Relaxed structures: Hf2TiS6

One point defect at a time was put into a sheet of Hf2TiS6: Hf vacancy; Hf-on-Ti antisite. The perfect cell has 36 atoms. Its lattice was held, and the atoms relaxed.

A sheet of Hf2TiS6, relaxed in PBEsol (Quantum ESPRESSO):
36
Lattice="12.208 0 0 -6.104 10.5724 0 0 0 15.8491" pbc="T T F"
S 4.138 0 6.492
S 10.242 0 6.492
S 0.983 1.703 6.492
S 7.087 1.703 6.492
S -2.069 3.583 6.492
S 4.035 3.583 6.492
S 1.086 5.286 6.492
S 7.19 5.286 6.492
S -2.069 6.989 6.492
S 4.035 6.989 6.492
S -5.121 8.87 6.492
S 0.983 8.87 6.492
Ti 0 0 7.925
Ti 6.104 0 7.925
Hf 3.052 1.762 7.925
Hf 9.156 1.762 7.925
Hf 0 3.524 7.925
Hf 6.104 3.524 7.925
Ti -3.052 5.286 7.925
Ti 3.052 5.286 7.925
Hf 0 7.048 7.925
Hf 6.104 7.048 7.925
Hf -3.052 8.81 7.925
Hf 3.052 8.81 7.925
S 1.966 0 9.358
S 8.07 0 9.358
S -0.983 1.703 9.358
S 5.121 1.703 9.358
S 2.069 3.583 9.358
S 8.173 3.583 9.358
S -1.086 5.286 9.358
S 5.018 5.286 9.358
S -4.035 6.989 9.358
S 2.069 6.989 9.358
S -0.983 8.87 9.358
S 5.121 8.87 9.358

A neutral Hf vacancy in a sheet of Hf2TiS6, 36-atom cell, spin-polarized, relaxed in PBEsol (Quantum ESPRESSO):
35
Lattice="12.208 0 0 -6.104 10.5724 0 0 0 15.8491" pbc="T T F"
S 10.218 0.003 6.476
S 7.111 1.714 6.473
S -2.071 3.59 6.483
S 1.064 5.302 6.473
S 7.197 5.285 6.483
S -2.073 6.984 6.483
S 4.05 7.008 6.476
S 0.992 8.848 6.476
S 7.084 8.843 6.473
S 4.179 0 6.577
S 0.962 1.667 6.577
S 4.015 3.619 6.577
Ti 0.047 0.027 7.925
Ti 6.057 0.027 7.925
Hf 9.156 1.757 7.925
Hf 0.041 3.5 7.925
Hf 6.063 3.5 7.925
Ti 3.052 5.232 7.925
Ti -3.052 5.286 7.925
Hf 0.004 7.051 7.925
Hf 6.1 7.051 7.925
Hf 3.052 8.81 7.925
Hf -3.052 8.858 7.925
S 1.925 0 9.272
S 5.142 1.667 9.272
S 2.089 3.619 9.272
S 8.094 0.003 9.373
S 11.201 1.714 9.376
S 8.175 3.59 9.366
S -1.093 5.285 9.366
S 5.04 5.302 9.376
S -4.031 6.984 9.366
S 2.054 7.008 9.373
S -0.98 8.843 9.376
S 5.112 8.848 9.373

A neutral Hf-on-Ti antisite in a sheet of Hf2TiS6, 36-atom cell, relaxed in PBEsol (Quantum ESPRESSO):
36
Lattice="12.208 0 0 -6.104 10.5724 0 0 0 15.8491" pbc="T T F"
S 4.143 0 6.492
S 10.161 0 6.456
S 7.076 1.705 6.487
S 1.024 1.773 6.456
S -2.072 3.588 6.492
S 4.043 3.592 6.487
S 1.089 5.297 6.487
S 7.193 5.276 6.487
S -2.061 6.981 6.487
S 4.032 6.984 6.492
S -5.08 8.799 6.456
S 0.972 8.867 6.487
Hf 0 0 7.925
Ti 6.104 0 7.925
Hf 3.075 1.775 7.925
Hf 9.133 1.775 7.925
Hf 6.104 3.524 7.925
Hf 0 3.55 7.925
Ti -3.052 5.286 7.925
Ti 3.052 5.286 7.925
Hf 0 7.048 7.925
Hf 6.104 7.022 7.925
Hf -3.029 8.797 7.925
Hf 3.029 8.797 7.925
S 2.047 0 9.393
S 8.065 0 9.357
S 5.132 1.705 9.362
S -1.024 1.773 9.393
S 2.072 3.588 9.357
S 8.165 3.592 9.362
S -1.089 5.297 9.362
S 5.015 5.276 9.362
S -4.032 6.984 9.357
S 2.061 6.981 9.362
S 5.08 8.799 9.393
S -0.972 8.867 9.362
